Relaxed structures: AgPb

One point defect at a time was put into AgPb: Ag vacancy; Pb vacancy; C interstitial. The perfect cell has 32 atoms. Its lattice was held, and the atoms relaxed.

A neutral Ag vacancy in AgPb (Pm-3m), 32-atom cell, relaxed in PBE (VASP):
{"group": "Fm-3m", "cell": {"a": 14.643}, "sites": [["Ag", "4b", 0, 0, 0.5], ["Ag", "8c", 0.25, 0.25, 0.25], ["Ag", "24d", 0, 0.25, 0.25], ["Ag", "24e", 0, 0, 0.2503], ["Pb", "32f", 0.1235, 0.1235, 0.1235], ["Pb", "32f", 0.1258, 0.1258, 0.3742]]}

A neutral Pb vacancy in AgPb (Pm-3m), 32-atom cell, relaxed in PBE (VASP):
{"group": "Fm-3m", "cell": {"a": 14.643}, "sites": [["Ag", "32f", 0.1038, 0.1038, 0.1038], ["Ag", "32f", 0.1281, 0.1281, 0.3719], ["Pb", "4b", 0, 0, 0.5], ["Pb", "8c", 0.25, 0.25, 0.25], ["Pb", "24d", 0, 0.25, 0.25], ["Pb", "24e", 0, 0, 0.2555]]}

A neutral C interstitial in AgPb (Pm-3m), 32-atom cell, relaxed in PBE (VASP):
{"group": "Fmm2", "cell": {"a": 14.643, "b": 14.643, "c": 14.644}, "sites": [["Ag", "8c", 0, 0.1221, 0.8677], ["Ag", "8c", 0, 0.1261, 0.3673], ["Ag", "8c", 0, 0.1313, 0.6286], ["Ag", "8c", 0, 0.149, 0.1337], ["Ag", "16e", 0.2481, 0.1211, 0.3785], ["Ag", "16e", 0.2498, 0.1256, 0.118], ["C", "4a", 0, 0, 0.1152], ["Pb", "8d", 0.1195, 0, 0.4986], ["Pb", "8d", 0.1211, 0, 0.9992], ["Pb", "8d", 0.1236, 0, 0.2432], ["Pb", "8d", 0.1281, 0, 0.7453], ["Pb", "16e", 0.1241, 0.2482, 0.4961], ["Pb", "16e", 0.1314, 0.2451, 0.7524]]}
